Relaxed structures: HfTiGe2Te8

Sheets with different numbers of (100) layers were taken from layered HfTiGe2Te8, stacked as in the bulk. Indices refer to the conventional cell of the ordered crystal (Cm). Each sheet stands free in vacuum, and its atoms and in-plane lattice relaxed.

A sheet of HfTiGe2Te8 (Cm), 1 layer, relaxed in rVV10:
12
Lattice="4.0017 0 0 0 11.0557 0 0 0 20.4625" pbc="T T F"
Te 0 8.147 6.545
Te 0 10.625 7.839
Te 2.001 5.451 8.116
Hf 2.001 8.519 8.711
Te 2.001 2.181 9.927
Ge 0 5.026 9.935
Te 0 7.673 10.744
Ge 2.001 10.602 10.674
Ti 0 3.018 11.859
Te 0 11.044 12.472
Te 2.001 5.064 12.679
Te 2.001 2.607 13.917

A sheet of HfTiGe2Te8 (Cm), 2 layers, relaxed in rVV10:
24
Lattice="4.0104 0 0 0 11.0759 0 0 0 28.5517" pbc="T T F"
Te 0 8.15 6.535
Te 0 10.633 7.819
Te 2.005 5.462 8.11
Hf 2.005 8.529 8.697
Te 2.005 2.192 9.921
Ge 0 5.031 9.925
Ge 2.005 10.619 10.643
Te 0 7.687 10.735
Ti 0 3.005 11.862
Te 0 0.005 12.423
Te 2.005 5.057 12.644
Te 2.005 2.629 13.956
Te 2.005 8.135 14.602
Te 2.005 10.579 15.985
Te 0 5.415 16.251
Hf 0 8.461 16.8
Te 0 2.129 18.016
Ge 2.005 4.978 18.057
Te 2.005 7.637 18.843
Ge 0 10.56 18.77
Ti 2.005 2.962 19.957
Te 2.005 11.014 20.562
Te 0 5.008 20.784
Te 0 2.545 22.01
